Relaxed structures: TaMo

Films of TaMo with (100) faces were cut to different thicknesses. Each has the bulk's composition, and bare surfaces. The in-plane lattice was held at the bulk's, and all atoms relaxed.

TaMo (Cmmm), relaxed in PBEsol (Quantum ESPRESSO):
{"group": "Cmmm", "cell": {"a": 3.195, "b": 4.602, "c": 4.436}, "sites": [["Mo", "2c", 0, 0.5, 0.5], ["Ta", "2a", 0, 0, 0]]}

The (100) surface of TaMo (Cmmm), 6.4 Å film, relaxed in PBEsol (Quantum ESPRESSO):
8
Lattice="4.4366 0 0 0 4.6023 0 0 0 17.7979" pbc="T T F"
Ta 0 2.301 6.56
Mo 2.218 0 6.721
Mo 2.218 2.301 8.013
Ta 0 0 8.096
Ta 0 2.301 9.702
Mo 2.218 0 9.785
Mo 2.218 2.301 11.076
Ta 0 0 11.238

The (100) surface of TaMo (Cmmm), 8.0 Å film, relaxed in PBEsol (Quantum ESPRESSO):
10
Lattice="4.4366 0 0 0 4.6023 0 0 0 19.3972" pbc="T T F"
Ta 0 2.301 6.581
Mo 2.218 0 6.731
Mo 2.218 2.301 8.049
Ta 0 0 8.074
Mo 2.218 0 9.699
Ta 0 2.301 9.699
Ta 0 0 11.323
Mo 2.218 2.301 11.349
Mo 2.218 0 12.666
Ta 0 2.301 12.817

The (100) surface of TaMo (Cmmm), 9.6 Å film, relaxed in PBEsol (Quantum ESPRESSO):
12
Lattice="4.4366 0 0 0 4.6023 0 0 0 20.9965" pbc="T T F"
Ta 0 2.301 6.566
Mo 2.218 0 6.723
Mo 2.218 2.301 8.041
Ta 0 0 8.102
Ta 0 2.301 9.643
Mo 2.218 0 9.699
Mo 2.218 2.301 11.298
Ta 0 0 11.354
Ta 0 2.301 12.894
Mo 2.218 0 12.956
Mo 2.218 2.301 14.274
Ta 0 0 14.43

The (100) surface of TaMo (Cmmm), 11.2 Å film, relaxed in PBEsol (Quantum ESPRESSO):
14
Lattice="4.4366 0 0 0 4.6023 0 0 0 22.5958" pbc="T T F"
Ta 0 2.301 6.563
Mo 2.218 0 6.715
Mo 2.218 2.301 8.042
Ta 0 0 8.084
Mo 2.218 0 9.719
Ta 0 2.301 9.684
Ta 0 0 11.298
Mo 2.218 2.301 11.298
Mo 2.218 0 12.877
Ta 0 2.301 12.911
Ta 0 0 14.512
Mo 2.218 2.301 14.554
Mo 2.218 0 15.881
Ta 0 2.301 16.033
